Relaxed structures: SnPtSe4

Biaxial strain was applied to a sheet of SnPtSe4 in its plane. Positive strain is tensile. Only the atoms relaxed in the strained cells.

A sheet of SnPtSe4, -1.2% biaxial strain in its plane, relaxed in PBEsol (GPAW):
6
Lattice="3.7088 0 0 0 6.408 0 0 0 16.0106" pbc="T T F"
Se 1.854 5.197 6.485
Se 0 2.271 6.608
Sn 0 0 8.005
Pt 1.854 3.204 8.005
Se 0 4.137 9.402
Se 1.854 1.211 9.525

A sheet of SnPtSe4, +1.2% biaxial strain in its plane, relaxed in PBEsol (GPAW):
6
Lattice="3.7989 0 0 0 6.5636 0 0 0 16.0106" pbc="T T F"
Se 1.899 5.314 6.525
Se 0 2.336 6.648
Sn 0 0 8.005
Pt 1.899 3.282 8.005
Se 0 4.227 9.363
Se 1.899 1.25 9.486

A sheet of SnPtSe4, +2.4% biaxial strain in its plane, relaxed in PBEsol (GPAW):
6
Lattice="3.8439 0 0 0 6.6415 0 0 0 16.0106" pbc="T T F"
Se 1.922 5.372 6.545
Se 0 2.37 6.666
Sn 0 0 8.005
Pt 1.922 3.321 8.005
Se 0 4.272 9.344
Se 1.922 1.269 9.465
